Relaxed structures: TaB2

The amount of Y in TaB2 was varied, by putting it in place of one Ta atom in cells of 72, 48 and 24 atoms. In each cell the atoms and the lattice relaxed.

Y substituting for Ta in TaB2 (P6/mmm), 4.17% Y, relaxed in r2SCAN (our DFT code):
{"group": "R-3m", "cell": {"a": 10.721, "c": 19.968}, "sites": [["B", "36i", 0.0001, 0.1664, 0.5833], ["B", "36i", 0.0001, 0.334, 0.0837], ["B", "36i", 0.0002, 0.1666, 0.25], ["B", "36i", 0.0002, 0.1689, 0.085], ["Ta", "3b", 0, 0, 0.5], ["Ta", "6c", 0, 0, 0.1674], ["Ta", "6c", 0, 0, 0.3335], ["Ta", "9d", 0, 0.5, 0.5], ["Ta", "9e", 0, 0.5, 0], ["Ta", "18h", 0.0014, 0.5007, 0.1655], ["Ta", "18h", 0.0021, 0.5011, 0.3337], ["Y", "3a", 0, 0, 0]]}

Y substituting for Ta in TaB2 (P6/mmm), 4.17% Y, relaxed in PBEsol (our DFT code):
{"group": "R-3m", "cell": {"a": 10.708, "c": 19.814}, "sites": [["B", "36i", 0, 0.1664, 0.5833], ["B", "36i", 0.0001, 0.334, 0.0837], ["B", "36i", 0.0002, 0.1666, 0.25], ["B", "36i", 0.0002, 0.1688, 0.0849], ["Ta", "3b", 0, 0, 0.5], ["Ta", "6c", 0, 0, 0.1673], ["Ta", "6c", 0, 0, 0.3334], ["Ta", "9d", 0, 0.5, 0.5], ["Ta", "9e", 0, 0.5, 0], ["Ta", "18h", 0.0013, 0.5006, 0.1657], ["Ta", "18h", 0.0017, 0.5008, 0.3335], ["Y", "3a", 0, 0, 0]]}

Y substituting for Ta in TaB2 (P6/mmm), 4.17% Y, relaxed in HISS (our DFT code):
{"group": "R-3m", "cell": {"a": 10.669, "c": 19.843}, "sites": [["B", "36i", 0, 0.1664, 0.5833], ["B", "36i", 0.0001, 0.334, 0.0837], ["B", "36i", 0.0002, 0.1688, 0.0848], ["B", "36i", 0.0002, 0.1666, 0.25], ["Ta", "3b", 0, 0, 0.5], ["Ta", "6c", 0, 0, 0.1674], ["Ta", "6c", 0, 0, 0.3334], ["Ta", "9d", 0, 0.5, 0.5], ["Ta", "9e", 0, 0.5, 0], ["Ta", "18h", 0.0013, 0.5006, 0.1655], ["Ta", "18h", 0.002, 0.501, 0.3337], ["Y", "3a", 0, 0, 0]]}

Y substituting for Ta in TaB2 (P6/mmm), 4.17% Y, relaxed in HSE06 (our DFT code):
{"group": "R-3m", "cell": {"a": 10.71, "c": 19.901}, "sites": [["B", "36i", 0, 0.1664, 0.5833], ["B", "36i", 0.0001, 0.334, 0.0837], ["B", "36i", 0.0002, 0.1688, 0.0849], ["B", "36i", 0.0002, 0.1666, 0.25], ["Ta", "3b", 0, 0, 0.5], ["Ta", "6c", 0, 0, 0.1673], ["Ta", "6c", 0, 0, 0.3334], ["Ta", "9d", 0, 0.5, 0.5], ["Ta", "9e", 0, 0.5, 0], ["Ta", "18h", 0.0013, 0.5006, 0.1655], ["Ta", "18h", 0.0019, 0.5009, 0.3337], ["Y", "3a", 0, 0, 0]]}

Y substituting for Ta in TaB2 (P6/mmm), 6.25% Y, relaxed in r2SCAN (our DFT code):
{"group": "Fmmm", "cell": {"a": 10.732, "b": 12.401, "c": 13.341}, "sites": [["B", "16n", 0.166, 0, 0.3747], ["B", "16n", 0.1689, 0, 0.1277], ["B", "32p", 0.0832, 0.1248, 0.3746], ["B", "32p", 0.0843, 0.1265, 0.1273], ["B", "32p", 0.1667, 0.2496, 0.3743], ["Ta", "4b", 0, 0, 0.5], ["Ta", "8c", 0, 0.25, 0.25], ["Ta", "8h", 0, 0.2479, 0.5], ["Ta", "8i", 0, 0, 0.2515], ["Ta", "16k", 0.25, 0.1266, 0.25], ["Ta", "16o", 0.248, 0.1255, 0.5], ["Y", "4a", 0, 0, 0]]}

Y substituting for Ta in TaB2 (P6/mmm), 6.25% Y, relaxed in PBEsol (our DFT code):
{"group": "Fmmm", "cell": {"a": 10.719, "b": 12.386, "c": 13.23}, "sites": [["B", "16n", 0.166, 0, 0.3747], ["B", "16n", 0.1688, 0, 0.1276], ["B", "32p", 0.0832, 0.1248, 0.3747], ["B", "32p", 0.0843, 0.1264, 0.1272], ["B", "32p", 0.1667, 0.2496, 0.3744], ["Ta", "4b", 0, 0, 0.5], ["Ta", "8c", 0, 0.25, 0.25], ["Ta", "8h", 0, 0.2484, 0.5], ["Ta", "8i", 0, 0, 0.2512], ["Ta", "16k", 0.25, 0.1265, 0.25], ["Ta", "16o", 0.2484, 0.1253, 0.5], ["Y", "4a", 0, 0, 0]]}

Y substituting for Ta in TaB2 (P6/mmm), 6.25% Y, relaxed in HISS (our DFT code):
{"group": "Fmmm", "cell": {"a": 10.675, "b": 12.337, "c": 13.265}, "sites": [["B", "16n", 0.166, 0, 0.3746], ["B", "16n", 0.1689, 0, 0.1275], ["B", "32p", 0.0833, 0.1248, 0.3745], ["B", "32p", 0.0843, 0.1264, 0.1271], ["B", "32p", 0.1667, 0.2496, 0.3743], ["Ta", "4b", 0, 0, 0.5], ["Ta", "8c", 0, 0.25, 0.25], ["Ta", "8h", 0, 0.248, 0.5], ["Ta", "8i", 0, 0, 0.2514], ["Ta", "16k", 0.25, 0.1268, 0.25], ["Ta", "16o", 0.2482, 0.1254, 0.5], ["Y", "4a", 0, 0, 0]]}

Y substituting for Ta in TaB2 (P6/mmm), 6.25% Y, relaxed in HSE06 (our DFT code):
{"group": "Fmmm", "cell": {"a": 10.719, "b": 12.388, "c": 13.294}, "sites": [["B", "16n", 0.166, 0, 0.3747], ["B", "16n", 0.1688, 0, 0.1275], ["B", "32p", 0.0832, 0.1248, 0.3746], ["B", "32p", 0.0843, 0.1264, 0.1271], ["B", "32p", 0.1667, 0.2496, 0.3743], ["Ta", "4b", 0, 0, 0.5], ["Ta", "8c", 0, 0.25, 0.25], ["Ta", "8h", 0, 0.2481, 0.5], ["Ta", "8i", 0, 0, 0.2514], ["Ta", "16k", 0.25, 0.1268, 0.25], ["Ta", "16o", 0.2482, 0.1253, 0.5], ["Y", "4a", 0, 0, 0]]}

Y substituting for Ta in TaB2 (P6/mmm), 12.5% Y, relaxed in r2SCAN (our DFT code):
{"group": "P6/mmm", "cell": {"a": 6.212, "c": 6.738}, "sites": [["B", "4h", "1/3", "2/3", 0.2531], ["B", "12o", 0.1684, 0.3367, 0.2556], ["Ta", "1b", 0, 0, 0.5], ["Ta", "3f", 0, 0.5, 0], ["Ta", "3g", 0, 0.5, 0.5], ["Y", "1a", 0, 0, 0]]}

Y substituting for Ta in TaB2 (P6/mmm), 12.5% Y, relaxed in PBEsol (our DFT code):
{"group": "P6/mmm", "cell": {"a": 6.204, "c": 6.676}, "sites": [["B", "4h", "1/3", "2/3", 0.2526], ["B", "12o", 0.1682, 0.3365, 0.2552], ["Ta", "1b", 0, 0, 0.5], ["Ta", "3f", 0, 0.5, 0], ["Ta", "3g", 0, 0.5, 0.5], ["Y", "1a", 0, 0, 0]]}

Y substituting for Ta in TaB2 (P6/mmm), 12.5% Y, relaxed in LAK (VASP):
{"group": "P6/mmm", "cell": {"a": 6.237, "c": 6.824}, "sites": [["B", "4h", "1/3", "2/3", 0.2535], ["B", "12o", 0.1684, 0.3369, 0.2552], ["Ta", "1b", 0, 0, 0.5], ["Ta", "3f", 0, 0.5, 0], ["Ta", "3g", 0, 0.5, 0.5], ["Y", "1a", 0, 0, 0]]}

Y substituting for Ta in TaB2 (P6/mmm), 12.5% Y, relaxed in HISS (our DFT code):
{"group": "P6/mmm", "cell": {"a": 6.182, "c": 6.691}, "sites": [["B", "4h", "1/3", "2/3", 0.2531], ["B", "12o", 0.1683, 0.3366, 0.2551], ["Ta", "1b", 0, 0, 0.5], ["Ta", "3f", 0, 0.5, 0], ["Ta", "3g", 0, 0.5, 0.5], ["Y", "1a", 0, 0, 0]]}

Y substituting for Ta in TaB2 (P6/mmm), 12.5% Y, relaxed in HSE06 (our DFT code):
{"group": "P6/mmm", "cell": {"a": 6.205, "c": 6.71}, "sites": [["B", "4h", "1/3", "2/3", 0.2529], ["B", "12o", 0.1683, 0.3365, 0.2551], ["Ta", "1b", 0, 0, 0.5], ["Ta", "3f", 0, 0.5, 0], ["Ta", "3g", 0, 0.5, 0.5], ["Y", "1a", 0, 0, 0]]}

Y substituting for Ta in TaB2 (P6/mmm), 12.5% Y, relaxed in optB88-vdW (CP2K):
{"group": "P6/mmm", "cell": {"a": 6.21, "c": 6.805}, "sites": [["B", "4h", "1/3", "2/3", 0.2533], ["B", "12o", 0.1686, 0.3371, 0.2556], ["Ta", "1b", 0, 0, 0.5], ["Ta", "3f", 0, 0.5, 0], ["Ta", "3g", 0, 0.5, 0.5], ["Y", "1a", 0, 0, 0]]}
